Relaxed structures: Ta3NbW2Ru2

One point defect at a time was put into Ta3NbW2Ru2: W-on-Ta antisite (site 1 of 3); Ta vacancy (site 2 of 3). The perfect cell has 32 atoms. Its lattice was held, and the atoms relaxed.

A neutral W-on-Ta antisite (site 1 of 3) in Ta3NbW2Ru2 (Pmm2), 32-atom cell, relaxed in r2SCAN:
{"group": "Fmm2", "cell": {"a": 12.763, "b": 12.767, "c": 12.789}, "sites": [["Nb", "4a", 0, 0, 0.0004], ["Nb", "4a", 0, 0, 0.4996], ["Nb", "8d", 0.25, 0, 0.0017], ["Ru", "16e", 0.1245, 0.1252, 0.3741], ["Ru", "16e", 0.1251, 0.1259, 0.875], ["Ta", "4a", 0, 0, 0.7496], ["Ta", "8b", 0.25, 0.25, 0.0003], ["Ta", "8b", 0.25, 0.25, 0.2493], ["Ta", "8c", 0, 0.2498, 0.2498], ["Ta", "8c", 0, 0.2499, 0.0005], ["Ta", "8d", 0.2497, 0, 0.2509], ["W", "4a", 0, 0, 0.2449], ["W", "16e", 0.124, 0.1239, 0.126], ["W", "16e", 0.1253, 0.1251, 0.6249]]}

A neutral W-on-Ta antisite (site 1 of 3) in Ta3NbW2Ru2 (Pmm2), 32-atom cell, relaxed in PBEsol:
{"group": "Fmm2", "cell": {"a": 12.696, "b": 12.699, "c": 12.706}, "sites": [["Nb", "4a", 0, 0, 0.0006], ["Nb", "4a", 0, 0, 0.4995], ["Nb", "8d", 0.25, 0, 0.0016], ["Ru", "16e", 0.1245, 0.1253, 0.3742], ["Ru", "16e", 0.1252, 0.1259, 0.875], ["Ta", "4a", 0, 0, 0.7499], ["Ta", "8b", 0.25, 0.25, 0.0002], ["Ta", "8b", 0.25, 0.25, 0.2494], ["Ta", "8c", 0, 0.2498, 0.2498], ["Ta", "8c", 0, 0.25, 0.0003], ["Ta", "8d", 0.2497, 0, 0.251], ["W", "4a", 0, 0, 0.2453], ["W", "16e", 0.1242, 0.124, 0.1258], ["W", "16e", 0.1252, 0.125, 0.6249]]}

A neutral Ta vacancy (site 2 of 3) in Ta3NbW2Ru2 (Pmm2), 32-atom cell, relaxed in r2SCAN:
{"group": "Fmm2", "cell": {"a": 12.763, "b": 12.767, "c": 12.789}, "sites": [["Nb", "8b", 0.25, 0.25, 0.2475], ["Nb", "8c", 0, 0.2493, 0.7515], ["Ru", "16e", 0.1242, 0.1237, 0.6246], ["Ru", "16e", 0.1264, 0.1259, 0.1261], ["Ta", "4a", 0, 0, 0.2434], ["Ta", "4a", 0, 0, 0.4989], ["Ta", "4a", 0, 0, 0.7497], ["Ta", "8b", 0.25, 0.25, 0.4985], ["Ta", "8c", 0, 0.2461, 0.0014], ["Ta", "8d", 0.2461, 0, 0.0004], ["Ta", "8d", 0.2494, 0, 0.75], ["W", "16e", 0.1237, 0.1237, 0.8762], ["W", "16e", 0.1247, 0.1248, 0.3756]]}

A neutral Ta vacancy (site 2 of 3) in Ta3NbW2Ru2 (Pmm2), 32-atom cell, relaxed in PBEsol:
{"group": "Fmm2", "cell": {"a": 12.696, "b": 12.699, "c": 12.706}, "sites": [["Nb", "8b", 0.25, 0.25, 0.248], ["Nb", "8c", 0, 0.2493, 0.7514], ["Ru", "16e", 0.1242, 0.1237, 0.6245], ["Ru", "16e", 0.126, 0.1255, 0.1258], ["Ta", "4a", 0, 0, 0.2433], ["Ta", "4a", 0, 0, 0.499], ["Ta", "4a", 0, 0, 0.7496], ["Ta", "8b", 0.25, 0.25, 0.499], ["Ta", "8c", 0, 0.2463, 0.0015], ["Ta", "8d", 0.2462, 0, 0.0004], ["Ta", "8d", 0.2495, 0, 0.7499], ["W", "16e", 0.1236, 0.1237, 0.8763], ["W", "16e", 0.1247, 0.1248, 0.3755]]}
